Relaxed structures: Ni

One point defect at a time was put into strained Ni: Ni interstitial; H interstitial; B interstitial. The perfect cell has 27 atoms. Its lattice was held, and the atoms relaxed.

Ni (I4/mmm), under +1.5% of biaxial strain in the (001) plane, spin-polarized, relaxed in PBE (VASP):
{"group": "I4/mmm", "cell": {"a": 2.525, "c": 3.46}, "sites": [["Ni", "2a", 0, 0, 0]]}

A neutral Ni interstitial in Ni (I4/mmm), under +1.5% of biaxial strain in the (001) plane, 27-atom cell, spin-polarized, relaxed in PBE (VASP):
{"group": "I4/mmm", "cell": {"a": 7.576, "c": 10.38}, "sites": [["Ni", "2a", 0, 0, 0], ["Ni", "2b", 0, 0, 0.5], ["Ni", "4e", 0, 0, 0.2994], ["Ni", "8h", 0.197, 0.197, 0.5], ["Ni", "8i", 0, 0.3359, 0], ["Ni", "16m", 0.1685, 0.1685, 0.1681], ["Ni", "16n", 0, 0.3313, 0.3344]]}

A neutral H interstitial in Ni (I4/mmm), under +1.5% of biaxial strain in the (001) plane, 27-atom cell, spin-polarized, relaxed in PBE (VASP):
{"group": "I4/mmm", "cell": {"a": 7.576, "c": 10.38}, "sites": [["H", "2b", 0, 0, 0.5], ["Ni", "2a", 0, 0, 0], ["Ni", "4e", 0, 0, 0.3296], ["Ni", "8h", 0.1696, 0.1696, 0.5], ["Ni", "8i", 0, 0.3336, 0], ["Ni", "16m", 0.1669, 0.1669, 0.1667], ["Ni", "16n", 0, 0.3344, 0.3328]]}

A neutral B interstitial in Ni (I4/mmm), under +1.5% of biaxial strain in the (001) plane, 27-atom cell, spin-polarized, relaxed in PBE (VASP):
{"group": "I4/mmm", "cell": {"a": 7.576, "c": 10.38}, "sites": [["B", "2b", 0, 0, 0.5], ["Ni", "2a", 0, 0, 0], ["Ni", "4e", 0, 0, 0.3195], ["Ni", "8h", 0.1771, 0.1771, 0.5], ["Ni", "8i", 0, 0.3342, 0], ["Ni", "16m", 0.1675, 0.1675, 0.1667], ["Ni", "16n", 0, 0.3352, 0.3324]]}
